Relaxed structures: TaAs

One point defect at a time was put into TaAs: As vacancy; N interstitial; B interstitial. The perfect cell has 36 atoms. Its lattice was held, and the atoms relaxed.

A neutral As vacancy in TaAs (P-6m2), 36-atom cell, relaxed in PBEsol (VASP):
{"group": "R3m", "cell": {"a": 10.125, "c": 20.756}, "sites": [["As", "3a", 0, 0, 0.1116], ["As", "3a", 0, 0, 0.2785], ["As", "3a", 0, 0, 0.4441], ["As", "3a", 0, 0, 0.6091], ["As", "3a", 0, 0, 0.9454], ["As", "18c", 0.0002, 0.3325, 0.6111], ["As", "18c", 0.0058, 0.3383, 0.4444], ["Ta", "9b", 0.2151, 0.1075, 0.6932], ["Ta", "9b", 0.2162, 0.1081, 0.8621], ["Ta", "9b", 0.2215, 0.443, 0.0285], ["Ta", "9b", 0.2218, 0.4436, 0.1934], ["Ta", "9b", 0.2219, 0.4437, 0.8615], ["Ta", "9b", 0.222, 0.444, 0.6947]]}

A neutral N interstitial in TaAs (P-6m2), 36-atom cell, relaxed in PBEsol (VASP):
{"group": "R3m", "cell": {"a": 10.125, "c": 20.756}, "sites": [["As", "9b", 0.2183, 0.4365, 0.5525], ["As", "9b", 0.2183, 0.4367, 0.7239], ["As", "9b", 0.2193, 0.1097, 0.2199], ["As", "9b", 0.2195, 0.1098, 0.3878], ["As", "9b", 0.2219, 0.111, 0.5545], ["As", "9b", 0.2221, 0.111, 0.7213], ["N", "3a", 0, 0, 0.9714], ["Ta", "9b", 0.1047, 0.5524, 0.6378], ["Ta", "9b", 0.1093, 0.5546, 0.3046], ["Ta", "9b", 0.1095, 0.2189, 0.8059], ["Ta", "9b", 0.1097, 0.2195, 0.4707], ["Ta", "9b", 0.1104, 0.5552, 0.9708], ["Ta", "9b", 0.1106, 0.5553, 0.8034]]}

A neutral B interstitial in TaAs (P-6m2), 36-atom cell, relaxed in PBEsol (VASP):
{"group": "R3m", "cell": {"a": 10.125, "c": 20.756}, "sites": [["As", "9b", 0.2123, 0.4245, 0.5566], ["As", "9b", 0.2211, 0.1105, 0.2235], ["As", "9b", 0.2211, 0.1105, 0.5567], ["As", "9b", 0.2211, 0.4423, 0.0552], ["As", "9b", 0.222, 0.444, 0.3912], ["As", "9b", 0.2222, 0.4444, 0.7237], ["B", "3a", 0, 0, 0.8892], ["Ta", "9b", 0.1088, 0.5544, 0.9733], ["Ta", "9b", 0.1088, 0.2177, 0.4713], ["Ta", "9b", 0.1093, 0.2186, 0.642], ["Ta", "9b", 0.1094, 0.2187, 0.9716], ["Ta", "9b", 0.1102, 0.5551, 0.8066], ["Ta", "9b", 0.1105, 0.2209, 0.8087]]}
